Relaxed structures: TiIrGe

Films of TiIrGe with (010) faces were cut to different thicknesses. Each has the bulk's composition, and bare surfaces. The in-plane lattice was held at the bulk's, and all atoms relaxed.

The (010) surface of TiIrGe (Pnma), 3.9 Å film, relaxed in r2SCAN:
12
Lattice="7.3636 0 0 0 6.2948 0 0 0 14.9667" pbc="T T F"
Ge 4.706 1.124 5.948
Ge 6.339 4.271 5.948
Ir 6.958 1.914 6.913
Ti 2.321 3.131 6.889
Ir 4.088 5.062 6.913
Ti 1.361 6.279 6.889
Ti 6.002 0.016 8.077
Ir 3.276 1.233 8.054
Ti 5.043 3.163 8.077
Ir 0.406 4.381 8.054
Ge 1.024 2.023 9.019
Ge 2.658 5.171 9.019

The (010) surface of TiIrGe (Pnma), 3.9 Å film, relaxed in PBEsol:
12
Lattice="7.3449 0 0 0 6.2307 0 0 0 14.9667" pbc="T T F"
Ge 4.642 1.231 5.951
Ge 6.376 4.347 5.951
Ir 6.958 1.928 6.865
Ti 2.305 3.067 6.933
Ir 4.059 5.043 6.865
Ti 1.368 6.183 6.933
Ti 5.977 0.048 8.033
Ti 5.04 3.164 8.033
Ir 3.286 1.187 8.102
Ir 0.387 4.303 8.102
Ge 0.969 1.884 9.016
Ge 2.703 4.999 9.016

The (010) surface of TiIrGe (Pnma), 5.9 Å film, relaxed in r2SCAN:
18
Lattice="7.3636 0 0 0 6.2948 0 0 0 16.9333" pbc="T T F"
Ge 3.925 0.896 6.108
Ge 7.121 4.044 6.108
Ir 6.335 1.673 6.532
Ir 4.71 4.821 6.532
Ti 0.989 0.249 6.704
Ti 2.693 3.396 6.704
Ti 5.782 0.187 8.467
Ir 3.044 1.682 8.467
Ge 0.571 2.327 8.467
Ti 5.264 3.334 8.467
Ir 0.638 4.829 8.467
Ge 3.111 5.474 8.467
Ti 0.989 0.249 10.23
Ti 2.693 3.396 10.23
Ir 6.335 1.673 10.401
Ir 4.71 4.821 10.401
Ge 3.925 0.896 10.825
Ge 7.121 4.044 10.825

The (010) surface of TiIrGe (Pnma), 5.9 Å film, relaxed in PBEsol:
18
Lattice="7.3449 0 0 0 6.2307 0 0 0 16.9333" pbc="T T F"
Ge 3.935 0.914 6.129
Ge 7.082 4.029 6.129
Ir 6.347 1.651 6.535
Ir 4.67 4.766 6.535
Ti 1.057 0.264 6.726
Ti 2.616 3.379 6.726
Ti 5.814 0.12 8.467
Ir 3.033 1.666 8.467
Ge 0.547 2.287 8.467
Ti 5.204 3.235 8.467
Ir 0.639 4.782 8.467
Ge 3.125 5.403 8.467
Ti 1.057 0.264 10.208
Ti 2.616 3.379 10.208
Ir 6.347 1.651 10.398
Ir 4.67 4.766 10.398
Ge 3.935 0.914 10.805
Ge 7.082 4.029 10.805

The (010) surface of TiIrGe (Pnma), 7.9 Å film, relaxed in r2SCAN:
24
Lattice="7.3636 0 0 0 6.2948 0 0 0 18.9" pbc="T T F"
Ge 4.837 1.141 5.944
Ge 6.208 4.288 5.944
Ir 6.969 2.091 6.733
Ir 4.077 5.238 6.733
Ti 1.398 0.063 6.763
Ti 2.284 3.21 6.763
Ir 3.272 1.319 8.037
Ir 0.41 4.466 8.037
Ti 6.143 0.23 8.237
Ti 4.902 3.377 8.237
Ge 0.923 1.92 8.742
Ge 2.758 5.067 8.742
Ge 4.605 1.228 10.158
Ge 6.44 4.375 10.158
Ti 2.462 2.918 10.663
Ti 1.22 6.065 10.663
Ir 6.954 1.828 10.863
Ir 4.091 4.976 10.863
Ti 5.079 3.084 12.137
Ti 5.966 6.232 12.137
Ir 3.287 1.057 12.167
Ir 0.395 4.204 12.167
Ge 1.155 2.007 12.956
Ge 2.527 5.154 12.956

The (010) surface of TiIrGe (Pnma), 7.9 Å film, relaxed in PBEsol:
24
Lattice="7.3449 0 0 0 6.2307 0 0 0 18.9" pbc="T T F"
Ge 4.794 1.205 5.946
Ge 6.223 4.32 5.946
Ir 6.954 2.089 6.741
Ir 4.063 5.204 6.741
Ti 1.368 0.036 6.768
Ti 2.304 3.151 6.768
Ir 3.26 1.288 8.06
Ir 0.412 4.403 8.06
Ti 6.105 0.238 8.239
Ti 4.912 3.353 8.239
Ge 0.923 1.864 8.745
Ge 2.75 4.979 8.745
Ge 4.595 1.251 10.155
Ge 6.422 4.367 10.155
Ti 2.433 2.877 10.661
Ti 1.24 5.993 10.661
Ir 6.933 1.827 10.84
Ir 4.085 4.943 10.84
Ti 5.041 3.08 12.132
Ti 5.977 6.195 12.132
Ir 3.282 1.027 12.159
Ir 0.39 4.142 12.159
Ge 1.122 1.91 12.954
Ge 2.551 5.026 12.954
